Relaxed structures: Zr3TaC4

One point defect at a time was put into Zr3TaC4: Zr vacancy (site 2 of 2); Zr-on-Ta antisite; H interstitial. The perfect cell has 32 atoms. Its lattice was held, and the atoms relaxed.

Zr3TaC4 (R-3m), relaxed in PBEsol (VASP):
{"group": "R-3m", "cell": {"a": 3.257, "c": 31.992}, "sites": [["C", "6c", 0, 0, 0.124], ["C", "6c", 0, 0, 0.3719], ["Ta", "3a", 0, 0, 0], ["Zr", "3b", 0, 0, 0.5], ["Zr", "6c", 0, 0, 0.2512]]}

A neutral Zr vacancy (site 2 of 2) in Zr3TaC4 (R-3m), 32-atom cell, relaxed in PBEsol (VASP):
{"group": "R-3m", "cell": {"a": 6.513, "c": 31.992}, "sites": [["C", "6c", 0, 0, 0.1277], ["C", "6c", 0, 0, 0.3752], ["C", "18h", 0.0004, 0.5002, 0.1286], ["C", "18h", 0.0099, 0.505, 0.378], ["Ta", "3b", 0, 0, 0.5], ["Ta", "9d", 0, 0.5, 0.5], ["Zr", "6c", 0, 0, 0.249], ["Zr", "9e", 0, 0.5, 0], ["Zr", "18h", 0.004, 0.502, 0.7497]]}

A neutral Zr-on-Ta antisite in Zr3TaC4 (R-3m), 32-atom cell, relaxed in PBEsol (VASP):
{"group": "R-3m", "cell": {"a": 6.513, "c": 31.992}, "sites": [["C", "6c", 0, 0, 0.1241], ["C", "6c", 0, 0, 0.3721], ["C", "18h", 0.0006, 0.5003, 0.1243], ["C", "18h", 0.0074, 0.5037, 0.3727], ["Ta", "9e", 0, 0.5, 0], ["Zr", "3a", 0, 0, 0], ["Zr", "3b", 0, 0, 0.5], ["Zr", "6c", 0, 0, 0.2504], ["Zr", "9d", 0, 0.5, 0.5], ["Zr", "18h", 0.0006, 0.5003, 0.2509]]}

A neutral H interstitial in Zr3TaC4 (R-3m), 32-atom cell, relaxed in PBEsol (VASP):
33
Lattice="6.5132 0 0 3.2566 5.6406 0 -3.2566 -1.8802 10.6641" pbc="T T T"
Ta 3.243 0.006 0.01
Ta 6.49 0.008 0.012
Ta 4.869 2.816 0.012
Ta 8.124 2.823 0.001
C 3.242 1.884 1.235
C 6.498 1.885 1.238
C 4.87 4.705 1.238
C 8.125 4.706 1.235
Zr 1.612 0.947 2.611
Zr 4.878 0.949 2.606
Zr 3.243 3.766 2.619
Zr 6.5 3.763 2.611
C -0.01 0.009 3.966
C 3.248 0.009 3.96
C 1.621 2.83 3.97
C 4.876 2.827 3.966
Zr 1.619 -0.932 5.314
Zr 4.85 -0.888 5.283
Zr 3.273 1.845 5.283
Zr 6.513 1.894 5.333
H 2.316 3.231 6.341
C 1.613 0.943 6.7
C 4.871 0.946 6.691
C 3.271 3.782 6.706
C 6.496 3.766 6.7
Zr 3.235 0.001 8.037
Zr -0.025 0.014 8.056
Zr 1.578 2.805 8.125
Zr 4.873 2.812 8.056
C -1.647 -0.935 9.437
C 1.607 -0.939 9.431
C -0.025 1.879 9.443
C 3.24 1.882 9.437
